Crystal record: LuZrGe4 (Pm)

This crystal was built from ScHfGe4 (Amm2) by replacing Sc by Lu, then replacing Hf by Zr.

Method
The geometry is from r2SCAN (our DFT code, 500 eV cutoff) under symmetry constraints. Values from PBEsol (our DFT code) and the machine-learned potential PET-OMAD-S follow a separate relaxation.

Computing times, on virtual CPUs of a shared AMD EPYC server
Method | k-points | One run
r2SCAN (our DFT code) | 10×10×5 | 2.2 min on 1 CPU
PBEsol (our DFT code) | 10×10×5 | 79 s on 1 CPU
r2SCAN+SOC (our DFT code) | 10×10×5 | 2 min on 2 CPUs
HSE06 (our DFT code) | 8×8×4 | 64 s on 4 CPUs
PET-OMAD-S | n/a | under 1 s on 1 CPU
One run is the wall time to compute the 6-atom cell from scratch, at fixed geometry with those k-points, plus any analysis of its bands, orbitals and charges, which differs between methods.

To within 0.02 Å, the relaxed crystal has the higher symmetry Amm2. In a test of crystals so near a higher symmetry, about one in twenty had stopped over 1 meV per atom short of its minimum. The density of states is a broadened average over interpolated bands, and can be 20% or more from the value at the Fermi level itself.

Structure
data_LuZrGe4
_symmetry_space_group_name_H-M 'Pm'
_symmetry_Int_Tables_number 6
_cell_length_a 3.864
_cell_length_b 3.791
_cell_length_c 8.046
_cell_angle_alpha 90
_cell_angle_beta 103.89
_cell_angle_gamma 90
loop_
_atom_site_label
_atom_site_fract_x
_atom_site_fract_y
_atom_site_fract_z
Lu1 0.0018 0 0.0036
Ge1 0.6468 0 0.2938
Ge2 0.3364 0 0.6729
Ge3 0.4441 0.5 0.8882
Ge4 0.1496 0.5 0.299
Zr1 0.7886 0.5 0.5772

Properties
Property | Method and value
Formation energy (eV/atom) | r2SCAN gives −0.623, PBEsol gives −0.678, PET-OMAD-S gives −0.684
Volume per atom (Å³) | r2SCAN gives 19.07, PBEsol gives 18.44, PET-OMAD-S gives 18.54
Bulk modulus (GPa) | PBEsol gives 100, PET-OMAD-S gives 94
Density of states at E_F (states/eV per atom) | r2SCAN gives 0.27, PBEsol gives 0.28

It has no band gap in r2SCAN, and the states at the Fermi level are mainly Ge p, Zr d and Lu d. It has none in HSE06 either. Local-orbital PBEsol in the program CP2K has no result, as it failed a test of convergence.

Stability
At 0 K, r2SCAN finds no imaginary vibration at the zone centre.